Relaxed structures: Ba3ZrTi2O9

Biaxial strain was applied to Ba3ZrTi2O9 in the (100) plane. Positive strain is tensile. The atoms and the rest of the lattice relaxed, so that the only stress is the imposed one.

Ba3ZrTi2O9 (P4/mmm), -3% biaxial strain in the (100) plane, relaxed in PBEsol:
{"group": "Pmmm", "cell": {"a": 3.936, "b": 4.139, "c": 11.711}, "sites": [["Ba", "1h", 0.5, 0.5, 0.5], ["Ba", "2t", 0.5, 0.5, 0.1754], ["O", "1b", 0.5, 0, 0], ["O", "1c", 0, 0, 0.5], ["O", "1e", 0, 0.5, 0], ["O", "2q", 0, 0, 0.1765], ["O", "2r", 0, 0.5, 0.3368], ["O", "2s", 0.5, 0, 0.3373], ["Ti", "2q", 0, 0, 0.3373], ["Zr", "1a", 0, 0, 0]]}

Ba3ZrTi2O9 (P4/mmm), -1.5% biaxial strain in the (100) plane, relaxed in PBEsol:
{"group": "Pmmm", "cell": {"a": 3.997, "b": 4.096, "c": 11.892}, "sites": [["Ba", "1h", 0.5, 0.5, 0.5], ["Ba", "2t", 0.5, 0.5, 0.1759], ["O", "1b", 0.5, 0, 0], ["O", "1c", 0, 0, 0.5], ["O", "1e", 0, 0.5, 0], ["O", "2q", 0, 0, 0.1767], ["O", "2r", 0, 0.5, 0.337], ["O", "2s", 0.5, 0, 0.3373], ["Ti", "2q", 0, 0, 0.3373], ["Zr", "1a", 0, 0, 0]]}

Ba3ZrTi2O9 (P4/mmm), +1.5% biaxial strain in the (100) plane, relaxed in PBEsol:
{"group": "Pmmm", "cell": {"a": 4.022, "b": 4.118, "c": 12.254}, "sites": [["Ba", "1h", 0.5, 0.5, 0.5], ["Ba", "2t", 0.5, 0.5, 0.1771], ["O", "1b", 0.5, 0, 0], ["O", "1c", 0, 0, 0.5], ["O", "1e", 0, 0.5, 0], ["O", "2q", 0, 0, 0.1773], ["O", "2r", 0, 0.5, 0.3372], ["O", "2s", 0.5, 0, 0.3374], ["Ti", "2q", 0, 0, 0.3373], ["Zr", "1a", 0, 0, 0]]}

Ba3ZrTi2O9 (P4/mmm), +3% biaxial strain in the (100) plane, relaxed in PBEsol:
{"group": "Pmmm", "cell": {"a": 3.99, "b": 4.179, "c": 12.435}, "sites": [["Ba", "1h", 0.5, 0.5, 0.5], ["Ba", "2t", 0.5, 0.5, 0.1777], ["O", "1b", 0.5, 0, 0], ["O", "1c", 0, 0, 0.5], ["O", "1e", 0, 0.5, 0], ["O", "2q", 0, 0, 0.1777], ["O", "2r", 0, 0.5, 0.3371], ["O", "2s", 0.5, 0, 0.3376], ["Ti", "2q", 0, 0, 0.3373], ["Zr", "1a", 0, 0, 0]]}

Ba3ZrTi2O9 (P4/mmm), +3% biaxial strain in the (100) plane, other dimensions held, relaxed in PBEsol:
{"group": "Pmmm", "cell": {"a": 4.057, "b": 4.179, "c": 12.435}, "sites": [["Ba", "1h", 0.5, 0.5, 0.5], ["Ba", "2t", 0.5, 0.5, 0.1782], ["O", "1b", 0.5, 0, 0], ["O", "1c", 0, 0, 0.5], ["O", "1e", 0, 0.5, 0], ["O", "2q", 0, 0, 0.1779], ["O", "2r", 0, 0.5, 0.3372], ["O", "2s", 0.5, 0, 0.3375], ["Ti", "2q", 0, 0, 0.3373], ["Zr", "1a", 0, 0, 0]]}
